Relaxed structures: Ta2VO6

In Ta2VO6, one Ta atom in 8 was replaced by Co or Pt. All runs used one cell of 36 atoms, in which the atoms and the lattice relaxed.

Ta2VO6 (P42/mnm), spin-polarized, not the ground state, relaxed in CAM-B3LYP:
{"group": "P4_2/mnm", "cell": {"a": 4.781, "c": 9.196}, "sites": [["O", "4g", 0.1846, 0.1846, 0.5], ["O", "8j", 0.2052, 0.2052, 0.1789], ["Ta", "4e", 0, 0, 0.3308], ["V", "2a", 0, 0, 0]]}

Co substituting for Ta in Ta2VO6 (P42/mnm), 1 in 8, spin-polarized, not the ground state, relaxed in r2SCAN:
36
Lattice="4.7232 4.7232 0 4.7052 -4.7052 0 -4.7142 -0.009 -9.1292" pbc="T T T"
V 4.714 0.009 -9.004
O 3.735 0.989 -7.714
O 0.989 3.735 -7.714
O 0.931 -0.931 -7.571
O -0.931 0.931 -7.571
Ta 2.362 2.362 -7.576
Ta 2.353 -2.353 -7.466
O 1.414 -3.291 -6.135
O -1.413 -1.413 -6.111
O 3.291 -1.414 -6.135
Ta 0 0 -6.123
Co 4.714 0.009 -6.123
O 1.413 1.413 -6.111
V 2.353 -2.353 -4.571
O 0.901 -0.901 -4.559
O -0.901 0.901 -4.559
O 5.686 -0.963 -4.483
O 3.742 0.981 -4.483
V 2.362 2.362 -4.532
Ta 4.714 0.009 -3.178
O 3.299 -1.407 -2.982
Ta 0 0 -3.009
O 1.408 1.408 -2.998
O 6.13 1.425 -2.982
O 3.316 3.316 -2.998
O 5.658 -0.935 -1.585
O 3.77 0.953 -1.585
O 3.776 -3.776 -1.543
Ta 2.353 -2.353 -1.541
O 0.929 -0.929 -1.543
Ta 2.362 2.362 -1.459
V 4.714 0.009 -0.052
O 3.267 -1.438 -0.033
O 1.456 1.456 -0.003
O 6.161 1.456 -0.033
O 3.267 3.267 -0.003

Co substituting for Ta in Ta2VO6 (P42/mnm), 1 in 8, spin-polarized, not the ground state, relaxed in PBEsol:
36
Lattice="4.7029 4.7029 0 4.6966 -4.6966 0 -4.6997 -0.0031 -8.9571" pbc="T T T"
V 4.7 0.003 -8.796
O 0.937 -0.937 -7.483
O -0.937 0.937 -7.483
O 3.747 0.956 -7.502
O 0.956 3.747 -7.502
Ta 2.351 2.351 -7.423
Ta 2.348 -2.348 -7.308
O 1.389 -3.308 -5.98
O -1.4 -1.4 -5.969
O 3.308 -1.389 -5.98
Ta 0 0 -6.028
O 1.4 1.4 -5.969
Co 4.7 0.003 -5.911
V 2.348 -2.348 -4.518
O 0.916 -0.916 -4.47
O -0.916 0.916 -4.47
V 2.351 2.351 -4.487
O 5.71 -1.007 -4.435
O 3.69 1.013 -4.435
Ta 4.7 0.003 -3.176
O 3.285 -1.412 -2.979
O 1.404 1.404 -2.966
O 6.115 1.418 -2.979
O 3.299 3.299 -2.966
Ta 0 0 -2.941
O 5.633 -0.93 -1.557
O 3.766 0.936 -1.557
O 3.761 -3.761 -1.478
Ta 2.348 -2.348 -1.526
O 0.935 -0.935 -1.478
Ta 2.351 2.351 -1.451
V 4.7 0.003 -0.058
O 3.274 -1.423 -0.023
O 1.423 1.423 -0.003
O 6.126 1.429 -0.023
O 3.28 3.28 -0.003

Co substituting for Ta in Ta2VO6 (P42/mnm), 1 in 8, spin-polarized, not the ground state, relaxed in r2SCAN+rVV10:
36
Lattice="4.7097 4.7097 0 4.6927 -4.6927 0 -4.7012 -0.0085 -9.1112" pbc="T T T"
V 4.701 0.008 -8.986
O 3.725 0.984 -7.695
O 0.984 3.725 -7.695
O 0.928 -0.928 -7.562
O -0.928 0.928 -7.562
Ta 2.355 2.355 -7.56
Ta 2.346 -2.346 -7.452
O 1.408 -3.285 -6.12
O -1.409 -1.409 -6.095
O 3.285 -1.408 -6.12
Ta 0 0 -6.111
Co 4.701 0.008 -6.109
O 1.409 1.409 -6.095
V 2.346 -2.346 -4.563
O 5.672 -0.963 -4.48
O 0.901 -0.901 -4.549
O -0.901 0.901 -4.549
O 3.73 0.98 -4.48
V 2.355 2.355 -4.527
Ta 4.701 0.008 -3.176
O 3.29 -1.403 -2.979
Ta 0 0 -3.004
O 1.404 1.404 -2.995
O 6.113 1.42 -2.979
O 3.306 3.306 -2.995
O 5.642 -0.932 -1.582
O 3.76 0.949 -1.582
O 3.766 -3.766 -1.534
Ta 2.346 -2.346 -1.537
O 0.927 -0.927 -1.534
Ta 2.355 2.355 -1.457
V 4.701 0.008 -0.052
O 3.261 -1.432 -0.031
O 1.449 1.449 -0.002
O 6.141 1.449 -0.031
O 3.26 3.26 -0.002

Co substituting for Ta in Ta2VO6 (P42/mnm), 1 in 8, spin-polarized, not the ground state, relaxed in CAM-B3LYP:
36
Lattice="4.7188 4.7188 0 4.7106 -4.7106 0 -4.7147 -0.0041 -9.2034" pbc="T T T"
V 4.715 0.004 -9.105
O 3.722 0.997 -7.813
O 0.997 3.722 -7.813
O 0.915 -0.915 -7.639
O -0.915 0.915 -7.639
Ta 2.359 2.359 -7.645
Ta 2.355 -2.355 -7.518
O 1.411 -3.3 -6.245
O -1.421 -1.421 -6.166
O 3.3 -1.411 -6.245
Ta 0 0 -6.154
Co 4.715 0.004 -6.197
O 1.421 1.421 -6.166
V 2.355 -2.355 -4.6
O 0.874 -0.874 -4.602
O -0.874 0.874 -4.602
V 2.359 2.359 -4.553
O 5.685 -0.966 -4.486
O 3.744 0.975 -4.486
Ta 4.715 0.004 -3.201
Ta 0 0 -3.05
O 1.411 1.411 -3.004
O 3.307 3.307 -3.004
O 3.316 -1.395 -2.941
O 6.114 1.403 -2.941
O 3.779 -3.779 -1.577
Ta 2.355 -2.355 -1.566
O 0.931 -0.931 -1.577
O 5.654 -0.935 -1.562
O 3.776 0.943 -1.562
Ta 2.359 2.359 -1.451
V 4.715 0.004 -0.054
O 3.276 -1.435 -0.032
O 6.153 1.443 -0.032
O 1.46 1.46 -0.015
O 3.259 3.259 -0.015

Co substituting for Ta in Ta2VO6 (P42/mnm), 1 in 8, spin-polarized, not the ground state, relaxed in HSE06:
36
Lattice="4.7193 4.7193 0 4.6969 -4.6969 0 -4.7081 -0.0112 -9.1595" pbc="T T T"
V 4.708 0.011 -9.05
O 3.726 0.993 -7.755
O 0.993 3.726 -7.755
O 0.924 -0.924 -7.584
O -0.924 0.924 -7.584
Ta 2.36 2.36 -7.609
Ta 2.348 -2.348 -7.488
O 1.421 -3.276 -6.162
O 3.276 -1.421 -6.162
O -1.418 -1.418 -6.136
Ta 0 0 -6.139
Co 4.708 0.011 -6.144
O 1.418 1.418 -6.136
V 2.348 -2.348 -4.585
O 0.893 -0.893 -4.577
O -0.893 0.893 -4.577
O 5.676 -0.957 -4.479
O 3.74 0.979 -4.479
V 2.36 2.36 -4.538
Ta 4.708 0.011 -3.179
O 3.291 -1.406 -2.98
Ta 0 0 -3.026
O 1.408 1.408 -3.001
O 6.125 1.428 -2.98
O 3.312 3.312 -3.001
O 3.772 -3.772 -1.562
O 0.925 -0.925 -1.562
O 5.652 -0.933 -1.593
O 3.764 0.955 -1.593
Ta 2.348 -2.348 -1.541
Ta 2.36 2.36 -1.458
V 4.708 0.011 -0.05
O 3.257 -1.439 -0.039
O 1.461 1.461 -0.004
O 6.159 1.462 -0.039
O 3.258 3.258 -0.004

Pt substituting for Ta in Ta2VO6 (P42/mnm), 1 in 8, spin-polarized, not the ground state, relaxed in r2SCAN:
36
Lattice="4.7424 4.7424 0 4.7267 -4.7267 0 -4.7346 -0.0079 -9.135" pbc="T T T"
V 4.735 0.008 -9.116
O 0.944 -0.944 -7.574
O -0.944 0.944 -7.574
O 3.781 0.962 -7.631
Ta 2.371 2.371 -7.584
O 0.962 3.781 -7.631
Ta 2.363 -2.363 -7.515
O 1.439 -3.288 -6.118
O -1.412 -1.412 -6.146
O 3.288 -1.439 -6.118
Ta 0 0 -6.133
Pt 4.735 0.008 -6.093
O 1.412 1.412 -6.146
V 2.363 -2.363 -4.582
O 0.897 -0.897 -4.569
O -0.897 0.897 -4.569
V 2.371 2.371 -4.576
O 5.681 -0.939 -4.502
O 3.788 0.954 -4.502
Ta 4.735 0.008 -3.097
O 3.316 -1.41 -2.971
Ta 0 0 -3.03
O 1.408 1.408 -2.979
O 6.153 1.426 -2.971
O 3.335 3.335 -2.979
O 3.775 -3.775 -1.575
O 0.952 -0.952 -1.575
O 5.69 -0.947 -1.592
O 3.779 0.963 -1.592
Ta 2.363 -2.363 -1.545
Ta 2.371 2.371 -1.51
O 3.271 -1.456 -0.009
V 4.735 0.008 -0.027
O 1.458 1.458 -0.009
O 6.198 1.472 -0.009
O 3.284 3.284 -0.009

Pt substituting for Ta in Ta2VO6 (P42/mnm), 1 in 8, spin-polarized, not the ground state, relaxed in PBEsol:
36
Lattice="4.7194 4.7194 0 4.7324 -4.7324 0 -4.7259 0.0065 -9.023" pbc="T T T"
V 4.726 -0.007 -8.987
O 3.735 0.984 -7.683
O 0.984 3.735 -7.683
O 0.948 -0.948 -7.51
O -0.948 0.948 -7.51
Ta 2.36 2.36 -7.493
Ta 2.366 -2.366 -7.415
Ta 0 0 -6.062
O 1.43 -3.302 -6.011
O -1.414 -1.414 -6.021
O 3.302 -1.43 -6.011
Pt 4.726 -0.007 -5.959
O 1.414 1.414 -6.021
V 2.366 -2.366 -4.55
O 0.919 -0.919 -4.516
O -0.919 0.919 -4.516
V 2.36 2.36 -4.497
O 5.784 -1.065 -4.319
O 3.667 1.052 -4.319
Ta 4.726 -0.007 -3.111
O 3.306 -1.426 -3.002
Ta 0 0 -2.978
O 1.402 1.402 -2.955
O 6.145 1.413 -3.002
O 3.318 3.318 -2.955
O 3.78 -3.78 -1.537
Ta 2.366 -2.366 -1.53
O 0.953 -0.953 -1.537
O 5.666 -0.947 -1.532
O 3.785 0.934 -1.532
Ta 2.36 2.36 -1.486
O 3.296 -1.436 -0.049
V 4.726 -0.007 -0.022
O 1.438 1.438 -0.003
O 6.155 1.423 -0.049
O 3.281 3.281 -0.003

Pt substituting for Ta in Ta2VO6 (P42/mnm), 1 in 8, spin-polarized, not the ground state, relaxed in r2SCAN+rVV10:
36
Lattice="4.7284 4.7284 0 4.7134 -4.7134 0 -4.7209 -0.0075 -9.1183" pbc="T T T"
V 4.721 0.007 -9.1
O 0.942 -0.942 -7.565
O -0.942 0.942 -7.565
O 3.77 0.958 -7.615
Ta 2.364 2.364 -7.57
O 0.958 3.77 -7.615
Ta 2.357 -2.357 -7.502
O 1.433 -3.281 -6.104
O -1.408 -1.408 -6.13
O 3.281 -1.433 -6.104
Ta 0 0 -6.122
Pt 4.721 0.007 -6.079
O 1.408 1.408 -6.13
V 2.357 -2.357 -4.574
O 0.898 -0.898 -4.561
O -0.898 0.898 -4.561
V 2.364 2.364 -4.568
O 5.669 -0.941 -4.495
O 3.773 0.956 -4.495
Ta 4.721 0.007 -3.093
O 3.307 -1.407 -2.971
Ta 0 0 -3.024
O 1.405 1.405 -2.978
O 6.135 1.422 -2.971
O 3.324 3.324 -2.978
O 3.764 -3.764 -1.57
O 0.949 -0.949 -1.57
O 5.672 -0.944 -1.587
O 3.769 0.959 -1.587
Ta 2.357 -2.357 -1.542
Ta 2.364 2.364 -1.506
O 3.264 -1.449 -0.009
V 4.721 0.007 -0.027
O 1.451 1.451 -0.009
O 6.177 1.464 -0.009
O 3.277 3.277 -0.009

Pt substituting for Ta in Ta2VO6 (P42/mnm), 1 in 8, spin-polarized, not the ground state, relaxed in HSE06:
36
Lattice="4.7354 4.7354 0 4.729 -4.729 0 -4.7322 -0.0032 -9.155" pbc="T T T"
V 4.732 0.003 -9.133
O 3.787 0.948 -7.662
O 0.948 3.787 -7.662
O 0.942 -0.942 -7.586
O -0.942 0.942 -7.586
Ta 2.368 2.368 -7.601
Ta 2.364 -2.364 -7.521
O 1.426 -3.303 -6.166
O -1.403 -1.403 -6.206
O 3.303 -1.426 -6.166
O 1.403 1.403 -6.206
Ta 0 0 -6.144
Pt 4.732 0.003 -6.131
V 2.364 -2.364 -4.581
O 0.88 -0.88 -4.574
O -0.88 0.88 -4.574
V 2.368 2.368 -4.587
O 5.64 -0.905 -4.539
O 3.824 0.911 -4.539
Ta 0 0 -3.05
Ta 4.732 0.003 -3.112
O 3.324 -1.405 -2.93
O 1.397 1.397 -2.943
O 6.14 1.411 -2.93
O 3.339 3.339 -2.943
O 3.785 -3.785 -1.558
O 5.691 -0.956 -1.592
O 0.944 -0.944 -1.558
O 3.773 0.963 -1.592
Ta 2.364 -2.364 -1.548
Ta 2.368 2.368 -1.522
O 3.27 -1.459 -0.003
V 4.732 0.003 -0.029
O 1.453 1.453 -0.001
O 6.195 1.466 -0.003
O 3.282 3.282 -0.001
